Relaxed structures: Ag3Sb

Biaxial strain was applied to Ag3Sb in the (010) plane. Positive strain is tensile. The atoms and the rest of the lattice relaxed, so that the only stress is the imposed one.

Ag3Sb (Pmmn), relaxed in r2SCAN (our DFT code):
{"group": "Pmmn", "origin": 2, "cell": {"a": 4.885, "b": 5.989, "c": 5.323}, "sites": [["Ag", "2a", 0.25, 0.25, 0.1735], ["Ag", "4e", 0.25, 0.0019, 0.6535], ["Sb", "2b", 0.25, 0.75, 0.1703]]}

Ag3Sb (Pmmn), relaxed in r2SCAN+SOC (our DFT code):
{"group": "Pmmn", "origin": 2, "cell": {"a": 4.877, "b": 5.992, "c": 5.326}, "sites": [["Ag", "2a", 0.25, 0.25, 0.1738], ["Ag", "4e", 0.25, 0.0019, 0.6535], ["Sb", "2b", 0.25, 0.75, 0.1704]]}

Ag3Sb (Pmmn), relaxed in MS0 (VASP):
{"group": "Pmmn", "origin": 2, "cell": {"a": 4.84, "b": 5.912, "c": 5.261}, "sites": [["Ag", "2a", 0.25, 0.25, 0.1696], ["Ag", "4e", 0.25, 0.0016, 0.6538], ["Sb", "2b", 0.25, 0.75, 0.1668]]}

Ag3Sb (Pmmn), relaxed in HSE06 (our DFT code):
{"group": "Pmmn", "origin": 2, "cell": {"a": 4.896, "b": 6.049, "c": 5.308}, "sites": [["Ag", "2a", 0.25, 0.25, 0.1653], ["Ag", "4e", 0.25, 0.0021, 0.6538], ["Sb", "2b", 0.25, 0.75, 0.1724]]}

Ag3Sb (Pmmn), relaxed in HISS+SOC (our DFT code):
{"group": "Pmmn", "origin": 2, "cell": {"a": 4.89, "b": 6.041, "c": 5.306}, "sites": [["Ag", "2a", 0.25, 0.25, 0.1626], ["Ag", "4e", 0.25, 0.002, 0.6547], ["Sb", "2b", 0.25, 0.75, 0.1758]]}

Ag3Sb (Pmmn), relaxed in vdW-DF-cx (SIESTA):
{"group": "Pmmn", "origin": 2, "cell": {"a": 4.855, "b": 5.963, "c": 5.296}, "sites": [["Ag", "2a", 0.25, 0.25, 0.1792], ["Ag", "4e", 0.25, 0.0014, 0.6551], ["Sb", "2b", 0.25, 0.75, 0.1616]]}

Ag3Sb (Pmmn), +0.75% biaxial strain in the (010) plane, relaxed in r2SCAN (our DFT code):
{"group": "Pmmn", "origin": 2, "cell": {"a": 4.921, "b": 5.939, "c": 5.363}, "sites": [["Ag", "2a", 0.25, 0.25, 0.1739], ["Ag", "4e", 0.25, 0.0019, 0.653], ["Sb", "2b", 0.25, 0.75, 0.1703]]}

Ag3Sb (Pmmn), +0.75% biaxial strain in the (010) plane, relaxed in PBEsol (our DFT code):
{"group": "Pmmn", "origin": 2, "cell": {"a": 4.85, "b": 5.855, "c": 5.289}, "sites": [["Ag", "2a", 0.25, 0.25, 0.1762], ["Ag", "4e", 0.25, 0.0013, 0.6539], ["Sb", "2b", 0.25, 0.75, 0.1629]]}

Ag3Sb (Pmmn), +0.75% biaxial strain in the (010) plane, relaxed in r2SCAN+SOC (our DFT code):
{"group": "Pmmn", "origin": 2, "cell": {"a": 4.913, "b": 5.942, "c": 5.366}, "sites": [["Ag", "2a", 0.25, 0.25, 0.1742], ["Ag", "4e", 0.25, 0.0019, 0.6529], ["Sb", "2b", 0.25, 0.75, 0.1704]]}

Ag3Sb (Pmmn), +0.75% biaxial strain in the (010) plane, relaxed in MS0 (VASP):
{"group": "Pmmn", "origin": 2, "cell": {"a": 4.877, "b": 5.876, "c": 5.299}, "sites": [["Ag", "2a", 0.25, 0.25, 0.1697], ["Ag", "4e", 0.25, 0.0013, 0.6529], ["Sb", "2b", 0.25, 0.75, 0.1667]]}

Ag3Sb (Pmmn), +0.75% biaxial strain in the (010) plane, relaxed in HSE06 (our DFT code):
{"group": "Pmmn", "origin": 2, "cell": {"a": 4.933, "b": 6.0, "c": 5.349}, "sites": [["Ag", "2a", 0.25, 0.25, 0.1646], ["Ag", "4e", 0.25, 0.0021, 0.6528], ["Sb", "2b", 0.25, 0.75, 0.1724]]}

Ag3Sb (Pmmn), +0.75% biaxial strain in the (010) plane, relaxed in HISS+SOC (our DFT code):
{"group": "Pmmn", "origin": 2, "cell": {"a": 4.927, "b": 5.99, "c": 5.346}, "sites": [["Ag", "2a", 0.25, 0.25, 0.162], ["Ag", "4e", 0.25, 0.0021, 0.6539], ["Sb", "2b", 0.25, 0.75, 0.1762]]}

Ag3Sb (Pmmn), +1.5% biaxial strain in the (010) plane, relaxed in r2SCAN (our DFT code):
{"group": "Pmmn", "origin": 2, "cell": {"a": 4.958, "b": 5.896, "c": 5.403}, "sites": [["Ag", "2a", 0.25, 0.25, 0.1743], ["Ag", "4e", 0.25, 0.002, 0.6526], ["Sb", "2b", 0.25, 0.75, 0.1706]]}

Ag3Sb (Pmmn), +1.5% biaxial strain in the (010) plane, relaxed in PBEsol (our DFT code):
{"group": "Pmmn", "origin": 2, "cell": {"a": 4.886, "b": 5.813, "c": 5.328}, "sites": [["Ag", "2a", 0.25, 0.25, 0.1766], ["Ag", "4e", 0.25, 0.0014, 0.6532], ["Sb", "2b", 0.25, 0.75, 0.1625]]}

Ag3Sb (Pmmn), +1.5% biaxial strain in the (010) plane, relaxed in r2SCAN+SOC (our DFT code):
{"group": "Pmmn", "origin": 2, "cell": {"a": 4.95, "b": 5.897, "c": 5.406}, "sites": [["Ag", "2a", 0.25, 0.25, 0.1747], ["Ag", "4e", 0.25, 0.0019, 0.6524], ["Sb", "2b", 0.25, 0.75, 0.1706]]}

Ag3Sb (Pmmn), +1.5% biaxial strain in the (010) plane, relaxed in MS0 (VASP):
{"group": "Pmmn", "origin": 2, "cell": {"a": 4.913, "b": 5.833, "c": 5.339}, "sites": [["Ag", "2a", 0.25, 0.25, 0.1699], ["Ag", "4e", 0.25, 0.0014, 0.6526], ["Sb", "2b", 0.25, 0.75, 0.1669]]}

Ag3Sb (Pmmn), +1.5% biaxial strain in the (010) plane, relaxed in HSE06 (our DFT code):
{"group": "Pmmn", "origin": 2, "cell": {"a": 4.97, "b": 5.955, "c": 5.388}, "sites": [["Ag", "2a", 0.25, 0.25, 0.1642], ["Ag", "4e", 0.25, 0.0021, 0.6521], ["Sb", "2b", 0.25, 0.75, 0.1728]]}

Ag3Sb (Pmmn), +1.5% biaxial strain in the (010) plane, relaxed in HISS+SOC (our DFT code):
{"group": "Pmmn", "origin": 2, "cell": {"a": 4.964, "b": 5.946, "c": 5.386}, "sites": [["Ag", "2a", 0.25, 0.25, 0.1613], ["Ag", "4e", 0.25, 0.0022, 0.6533], ["Sb", "2b", 0.25, 0.75, 0.1768]]}

Ag3Sb (Pmmn), +2.25% biaxial strain in the (010) plane, relaxed in r2SCAN (our DFT code):
{"group": "Pmmn", "origin": 2, "cell": {"a": 4.994, "b": 5.856, "c": 5.443}, "sites": [["Ag", "2a", 0.25, 0.25, 0.1749], ["Ag", "4e", 0.25, 0.002, 0.6522], ["Sb", "2b", 0.25, 0.75, 0.171]]}

Ag3Sb (Pmmn), +2.25% biaxial strain in the (010) plane, relaxed in PBEsol (our DFT code):
{"group": "Pmmn", "origin": 2, "cell": {"a": 4.922, "b": 5.774, "c": 5.367}, "sites": [["Ag", "2a", 0.25, 0.25, 0.1774], ["Ag", "4e", 0.25, 0.0014, 0.6527], ["Sb", "2b", 0.25, 0.75, 0.1623]]}

Ag3Sb (Pmmn), +2.25% biaxial strain in the (010) plane, relaxed in r2SCAN+SOC (our DFT code):
{"group": "Pmmn", "origin": 2, "cell": {"a": 4.986, "b": 5.857, "c": 5.446}, "sites": [["Ag", "2a", 0.25, 0.25, 0.1753], ["Ag", "4e", 0.25, 0.0019, 0.6521], ["Sb", "2b", 0.25, 0.75, 0.171]]}

Ag3Sb (Pmmn), +2.25% biaxial strain in the (010) plane, relaxed in MS0 (VASP):
{"group": "Pmmn", "origin": 2, "cell": {"a": 4.949, "b": 5.794, "c": 5.378}, "sites": [["Ag", "2a", 0.25, 0.25, 0.1705], ["Ag", "4e", 0.25, 0.0015, 0.6528], ["Sb", "2b", 0.25, 0.75, 0.1674]]}

Ag3Sb (Pmmn), +2.25% biaxial strain in the (010) plane, relaxed in HSE06 (our DFT code):
{"group": "Pmmn", "origin": 2, "cell": {"a": 5.007, "b": 5.911, "c": 5.428}, "sites": [["Ag", "2a", 0.25, 0.25, 0.164], ["Ag", "4e", 0.25, 0.0021, 0.6519], ["Sb", "2b", 0.25, 0.75, 0.1737]]}

Ag3Sb (Pmmn), +2.25% biaxial strain in the (010) plane, relaxed in HISS+SOC (our DFT code):
{"group": "Pmmn", "origin": 2, "cell": {"a": 5.001, "b": 5.905, "c": 5.426}, "sites": [["Ag", "2a", 0.25, 0.25, 0.1609], ["Ag", "4e", 0.25, 0.0023, 0.6528], ["Sb", "2b", 0.25, 0.75, 0.1777]]}

Ag3Sb (Pmmn), +2.25% biaxial strain in the (010) plane, relaxed in vdW-DF-cx (SIESTA):
{"group": "Pmmn", "origin": 2, "cell": {"a": 4.964, "b": 5.84, "c": 5.416}, "sites": [["Ag", "2a", 0.25, 0.25, 0.1802], ["Ag", "4e", 0.25, 0.0013, 0.6528], ["Sb", "2b", 0.25, 0.75, 0.1595]]}

Ag3Sb (Pmmn), +2.25% biaxial strain in the (010) plane, other dimensions held, relaxed in r2SCAN (our DFT code):
{"group": "Pmmn", "origin": 2, "cell": {"a": 4.994, "b": 5.989, "c": 5.443}, "sites": [["Ag", "2a", 0.25, 0.25, 0.1747], ["Ag", "4e", 0.25, 0.0023, 0.6514], ["Sb", "2b", 0.25, 0.75, 0.1721]]}

Ag3Sb (Pmmn), +2.25% biaxial strain in the (010) plane, other dimensions held, relaxed in PBEsol (our DFT code):
{"group": "Pmmn", "origin": 2, "cell": {"a": 4.922, "b": 5.903, "c": 5.367}, "sites": [["Ag", "2a", 0.25, 0.25, 0.1781], ["Ag", "4e", 0.25, 0.0015, 0.6527], ["Sb", "2b", 0.25, 0.75, 0.1635]]}

Ag3Sb (Pmmn), +2.25% biaxial strain in the (010) plane, other dimensions held, relaxed in r2SCAN+SOC (our DFT code):
{"group": "Pmmn", "origin": 2, "cell": {"a": 4.986, "b": 5.992, "c": 5.446}, "sites": [["Ag", "2a", 0.25, 0.25, 0.1749], ["Ag", "4e", 0.25, 0.0023, 0.6511], ["Sb", "2b", 0.25, 0.75, 0.1721]]}

Ag3Sb (Pmmn), +2.25% biaxial strain in the (010) plane, other dimensions held, relaxed in MS0 (VASP):
{"group": "Pmmn", "origin": 2, "cell": {"a": 4.949, "b": 5.912, "c": 5.378}, "sites": [["Ag", "2a", 0.25, 0.25, 0.1699], ["Ag", "4e", 0.25, 0.002, 0.6522], ["Sb", "2b", 0.25, 0.75, 0.1684]]}

Ag3Sb (Pmmn), +2.25% biaxial strain in the (010) plane, other dimensions held, relaxed in HSE06 (our DFT code):
{"group": "Pmmn", "origin": 2, "cell": {"a": 5.007, "b": 6.049, "c": 5.428}, "sites": [["Ag", "2a", 0.25, 0.25, 0.1628], ["Ag", "4e", 0.25, 0.0026, 0.6508], ["Sb", "2b", 0.25, 0.75, 0.1743]]}

Ag3Sb (Pmmn), +2.25% biaxial strain in the (010) plane, other dimensions held, relaxed in HISS+SOC (our DFT code):
{"group": "Pmmn", "origin": 2, "cell": {"a": 5.001, "b": 6.04, "c": 5.426}, "sites": [["Ag", "2a", 0.25, 0.25, 0.1595], ["Ag", "4e", 0.25, 0.0027, 0.652], ["Sb", "2b", 0.25, 0.75, 0.1786]]}
